Relaxed structures: SrAg2Al3

In SrAg2Al3, every Ag atom was replaced by Cu, Cd or Au. Each began in the structure of SrAg2Al3, and the atoms and the lattice relaxed within its symmetry.

SrAg2Al3 (P6/mmm), relaxed in BEEF-vdW (VASP):
{"group": "P6/mmm", "cell": {"a": 5.671, "c": 4.489}, "sites": [["Ag", "2c", "1/3", "2/3", 0], ["Al", "3g", 0, 0.5, 0.5], ["Sr", "1a", 0, 0, 0]]}

SrAg2Al3 (P6/mmm), relaxed in LDA (Quantum ESPRESSO):
{"group": "P6/mmm", "cell": {"a": 5.536, "c": 4.319}, "sites": [["Ag", "2c", "1/3", "2/3", 0], ["Al", "3g", 0, 0.5, 0.5], ["Sr", "1a", 0, 0, 0]]}

SrAg2Al3 (P6/mmm), relaxed in optB88-vdW (CP2K):
{"group": "P6/mmm", "cell": {"a": 5.673, "c": 4.47}, "sites": [["Ag", "2c", "1/3", "2/3", 0], ["Al", "3g", 0, 0.5, 0.5], ["Sr", "1a", 0, 0, 0]]}

SrCu2Al3 (P6/mmm), relaxed in BEEF-vdW (VASP):
{"group": "P6/mmm", "cell": {"a": 5.534, "c": 4.158}, "sites": [["Al", "3g", 0, 0.5, 0.5], ["Cu", "2c", "1/3", "2/3", 0], ["Sr", "1a", 0, 0, 0]]}

SrCu2Al3 (P6/mmm), relaxed in LDA (Quantum ESPRESSO):
{"group": "P6/mmm", "cell": {"a": 5.413, "c": 4.013}, "sites": [["Al", "3g", 0, 0.5, 0.5], ["Cu", "2c", "1/3", "2/3", 0], ["Sr", "1a", 0, 0, 0]]}

SrCu2Al3 (P6/mmm), relaxed in optB88-vdW (CP2K):
{"group": "P6/mmm", "cell": {"a": 5.554, "c": 4.131}, "sites": [["Al", "3g", 0, 0.5, 0.5], ["Cu", "2c", "1/3", "2/3", 0], ["Sr", "1a", 0, 0, 0]]}

SrCd2Al3 (P6/mmm), relaxed in PBEsol (our DFT code):
{"group": "P6/mmm", "cell": {"a": 5.786, "c": 4.555}, "sites": [["Al", "3g", 0, 0.5, 0.5], ["Cd", "2c", "1/3", "2/3", 0], ["Sr", "1a", 0, 0, 0]]}

SrCd2Al3 (P6/mmm), relaxed in BEEF-vdW (VASP):
{"group": "P6/mmm", "cell": {"a": 5.852, "c": 4.712}, "sites": [["Al", "3g", 0, 0.5, 0.5], ["Cd", "2c", "1/3", "2/3", 0], ["Sr", "1a", 0, 0, 0]]}

SrCd2Al3 (P6/mmm), relaxed in LDA (Quantum ESPRESSO):
{"group": "P6/mmm", "cell": {"a": 5.706, "c": 4.5}, "sites": [["Al", "3g", 0, 0.5, 0.5], ["Cd", "2c", "1/3", "2/3", 0], ["Sr", "1a", 0, 0, 0]]}

SrCd2Al3 (P6/mmm), relaxed in optB88-vdW (CP2K):
{"group": "P6/mmm", "cell": {"a": 5.883, "c": 4.676}, "sites": [["Al", "3g", 0, 0.5, 0.5], ["Cd", "2c", "1/3", "2/3", 0], ["Sr", "1a", 0, 0, 0]]}

SrAu2Al3 (P6/mmm), relaxed in PBEsol (our DFT code):
{"group": "P6/mmm", "cell": {"a": 5.644, "c": 4.264}, "sites": [["Al", "3g", 0, 0.5, 0.5], ["Au", "2c", "1/3", "2/3", 0], ["Sr", "1a", 0, 0, 0]]}

SrAu2Al3 (P6/mmm), relaxed in BEEF-vdW (VASP):
{"group": "P6/mmm", "cell": {"a": 5.712, "c": 4.366}, "sites": [["Al", "3g", 0, 0.5, 0.5], ["Au", "2c", "1/3", "2/3", 0], ["Sr", "1a", 0, 0, 0]]}

SrAu2Al3 (P6/mmm), relaxed in LDA (Quantum ESPRESSO):
{"group": "P6/mmm", "cell": {"a": 5.584, "c": 4.226}, "sites": [["Al", "3g", 0, 0.5, 0.5], ["Au", "2c", "1/3", "2/3", 0], ["Sr", "1a", 0, 0, 0]]}

SrAu2Al3 (P6/mmm), relaxed in optB88-vdW (CP2K):
{"group": "P6/mmm", "cell": {"a": 5.724, "c": 4.305}, "sites": [["Al", "3g", 0, 0.5, 0.5], ["Au", "2c", "1/3", "2/3", 0], ["Sr", "1a", 0, 0, 0]]}

SrCu2Al3 (P6/mmm), held on the lattice of SrAg2Al3, relaxed in r2SCAN (our DFT code):
{"group": "P6/mmm", "cell": {"a": 5.628, "c": 4.414}, "sites": [["Al", "3g", 0, 0.5, 0.5], ["Cu", "2c", "1/3", "2/3", 0], ["Sr", "1a", 0, 0, 0]]}

SrCu2Al3 (P6/mmm), held on the lattice of SrAg2Al3, relaxed in PBEsol (our DFT code):
{"group": "P6/mmm", "cell": {"a": 5.598, "c": 4.37}, "sites": [["Al", "3g", 0, 0.5, 0.5], ["Cu", "2c", "1/3", "2/3", 0], ["Sr", "1a", 0, 0, 0]]}

SrCu2Al3 (P6/mmm), held on the lattice of SrAg2Al3, relaxed in BEEF-vdW (VASP):
{"group": "P6/mmm", "cell": {"a": 5.671, "c": 4.489}, "sites": [["Al", "3g", 0, 0.5, 0.5], ["Cu", "2c", "1/3", "2/3", 0], ["Sr", "1a", 0, 0, 0]]}

SrCu2Al3 (P6/mmm), held on the lattice of SrAg2Al3, relaxed in LDA (Quantum ESPRESSO):
{"group": "P6/mmm", "cell": {"a": 5.536, "c": 4.32}, "sites": [["Al", "3g", 0, 0.5, 0.5], ["Cu", "2c", "1/3", "2/3", 0], ["Sr", "1a", 0, 0, 0]]}

SrCu2Al3 (P6/mmm), held on the lattice of SrAg2Al3, relaxed in optB88-vdW (CP2K):
{"group": "P6/mmm", "cell": {"a": 5.673, "c": 4.47}, "sites": [["Al", "3g", 0, 0.5, 0.5], ["Cu", "2c", "1/3", "2/3", 0], ["Sr", "1a", 0, 0, 0]]}
